Computed properties of SrLaCu2Sn12 (I4/mmm)

This crystal was derived from SrCuGa6 (P4/mmm) by replacing 50% of the Sr by La in an ordered pattern, then replacing Ga by Sn.

How was it computed?
The geometry is from r2SCAN (VASP, 500 eV cutoff) under symmetry constraints. Values from PBEsol (Quantum ESPRESSO) and the machine-learned potential PET-OMAD-S follow a separate relaxation.

Computing times, on virtual CPUs of a shared Intel Xeon server
Method | k-points | One run
r2SCAN (VASP) | 5×5×5 | not given
r2SCAN (GPAW) | 5×5×5 | 70 min on 8 CPUs
PBEsol (Quantum ESPRESSO) | 5×5×5 | not given
PET-OMAD-S | n/a | under 1 s on 1 CPU
One run is the wall time to compute the 16-atom cell from scratch, at fixed geometry with those k-points, plus any analysis of its bands, orbitals and charges, which differs between methods.

The cell's proportions changed by 29% as it relaxed. A machine-learned potential finds that this structure, once disturbed, distorts and gains at least 20 meV per atom. The density of states is a broadened average over interpolated bands, and can be 20% or more from the value at the Fermi level itself.

Where are the atoms?
The crystal is tetragonal (I4/mmm). Its primitive cell in extended XYZ format, in Å:
16
Lattice="-4.6142 4.6142 0 -4.6142 -4.6142 0 4.6142 0 10.4473" pbc="T T T"
Cu 0 0 5.219
Cu -4.614 0 5.228
Sn -2.307 -2.307 1.49
Sn -2.307 2.307 1.49
Sn -2.307 -2.307 8.958
Sn -2.307 2.307 8.958
Sn -4.614 -2.305 3.597
Sn -4.614 2.305 3.597
Sn 0 2.305 6.85
Sn 0 -2.305 6.85
Sn -6.919 0 3.597
Sn -2.309 0 3.597
Sn 2.305 0 6.85
Sn -2.305 0 6.85
La 0 0 0
Sr -4.614 0 0

What does the calculation predict?
Property | Method and value
Formation energy (eV/atom) | r2SCAN gives −0.062, PBEsol gives −0.150, PET-OMAD-S gives −0.150
Volume per atom (Å³) | r2SCAN gives 27.80, PBEsol gives 26.97, PET-OMAD-S gives 26.90
Density of states within 0.4 eV of E_F (states/eV per atom) | r2SCAN gives 0.46, PBEsol gives 0.50

It has no band gap in r2SCAN.

What is known of its stability?
At 0 K, PET-OMAD-S finds almost no stiffness against one strain.